Hexagonal Co4GeAs from first principles

Co4GeAs was modelled from Co4GaBi (P-6m2; itself made from Co2Ge by substitution) by replacing Ga by Ge, then replacing Bi by As.

Method
We optimised the atoms and lattice with plane-wave PBE in Quantum ESPRESSO, keeping the symmetry. For comparison we relaxed it with the machine-learned potential SevenNet-0.

Computing times, on virtual CPUs of a shared server
Method | k-points | One run
PBE (Quantum ESPRESSO) | 11×11×8 | 3.6 min on 8 CPUs
SevenNet-0 | n/a | under 1 s on 1 CPU
One run is the wall time to compute the 6-atom cell from scratch, at fixed geometry with those k-points, plus any analysis of its bands, orbitals and charges, which differs between methods.

A machine-learned potential finds that this structure, once disturbed, distorts and gains at least 65 meV per atom. The density of states is a broadened average over interpolated bands, and can be 20% or more from the value at the Fermi level itself. The spins were started parallel, and another order may lie lower.

Properties
Property | Method and value
Formation energy (eV/atom) | PBE gives −0.009, SevenNet-0 gives −0.103
Spin moment per atom (μB) | PBE gives 0.21
Volume per atom (Å³) | PBE gives 11.61, SevenNet-0 gives 11.66
Density of states at E_F (states/eV per atom) | PBE gives 0.91

It has no band gap in PBE, and the states at the Fermi level are mainly Co d.

Stability
At 0 K, SevenNet-0 finds it unstable against strain.

Structure
The crystal is hexagonal (P-6m2). Its primitive cell in extended XYZ format, in Å:
6
Lattice="3.9849 0 0 -1.9924 3.451 0 0 0 5.0661" pbc="T T T"
Co 0 2.301 0
Co 1.992 1.15 1.278
Co 1.992 1.15 3.789
Co 0 0 2.533
Ge 0 2.301 2.533
As 0 0 0